Relaxed structures: PtAu2Zn

One point defect at a time was put into PtAu2Zn: Au vacancy (site 1 of 2); Pt-on-Au antisite (site 2 of 2). The perfect cell has 32 atoms. Its lattice was held, and the atoms relaxed.

A neutral Au vacancy (site 1 of 2) in PtAu2Zn (I-4m2), 32-atom cell, relaxed in r2SCAN:
{"group": "I-4m2", "cell": {"a": 8.055, "c": 15.748}, "sites": [["Au", "2a", 0, 0, 0], ["Au", "4f", 0, 0.5, 0.0061], ["Au", "8h", 0.2479, 0.2521, 0.25], ["Au", "8i", 0, 0.2272, 0.3798], ["Au", "8i", 0, 0.2541, 0.8757], ["Pt", "2c", 0, 0.5, 0.25], ["Pt", "2d", 0, 0.5, 0.75], ["Pt", "4e", 0, 0, 0.2462], ["Pt", "8g", 0.2494, 0.2494, 0.5], ["Zn", "8i", 0, 0.2491, 0.6192], ["Zn", "8i", 0, 0.2538, 0.1264]]}

A neutral Au vacancy (site 1 of 2) in PtAu2Zn (I-4m2), 32-atom cell, relaxed in PBEsol:
{"group": "I-4m2", "cell": {"a": 8.005, "c": 15.616}, "sites": [["Au", "2a", 0, 0, 0], ["Au", "4f", 0, 0.5, 0.0047], ["Au", "8h", 0.2484, 0.2516, 0.25], ["Au", "8i", 0, 0.2315, 0.3792], ["Au", "8i", 0, 0.2533, 0.8757], ["Pt", "2c", 0, 0.5, 0.25], ["Pt", "2d", 0, 0.5, 0.75], ["Pt", "4e", 0, 0, 0.2471], ["Pt", "8g", 0.2491, 0.2491, 0.5], ["Zn", "8i", 0, 0.2476, 0.6201], ["Zn", "8i", 0, 0.2534, 0.126]]}

A neutral Pt-on-Au antisite (site 2 of 2) in PtAu2Zn (I-4m2), 32-atom cell, relaxed in r2SCAN:
{"group": "I-4m2", "cell": {"a": 8.055, "c": 15.748}, "sites": [["Au", "2d", 0, 0.5, 0.75], ["Au", "4e", 0, 0, 0.2507], ["Au", "8g", 0.2491, 0.2491, 0], ["Au", "8i", 0, 0.2496, 0.874], ["Au", "8i", 0, 0.2514, 0.3754], ["Pt", "2c", 0, 0.5, 0.25], ["Pt", "8i", 0, 0.2501, 0.6253], ["Pt", "8i", 0, 0.2512, 0.1262], ["Zn", "2a", 0, 0, 0], ["Zn", "2b", 0, 0, 0.5], ["Zn", "4f", 0, 0.5, 0.5011], ["Zn", "8h", 0.244, 0.256, 0.25]]}

A neutral Pt-on-Au antisite (site 2 of 2) in PtAu2Zn (I-4m2), 32-atom cell, relaxed in PBEsol:
{"group": "I-4m2", "cell": {"a": 8.005, "c": 15.616}, "sites": [["Au", "2d", 0, 0.5, 0.75], ["Au", "4e", 0, 0, 0.2505], ["Au", "8g", 0.2493, 0.2493, 0], ["Au", "8i", 0, 0.2496, 0.8742], ["Au", "8i", 0, 0.2513, 0.3753], ["Pt", "2c", 0, 0.5, 0.25], ["Pt", "8i", 0, 0.2501, 0.6254], ["Pt", "8i", 0, 0.2513, 0.1261], ["Zn", "2a", 0, 0, 0], ["Zn", "2b", 0, 0, 0.5], ["Zn", "4f", 0, 0.5, 0.5009], ["Zn", "8h", 0.245, 0.255, 0.25]]}
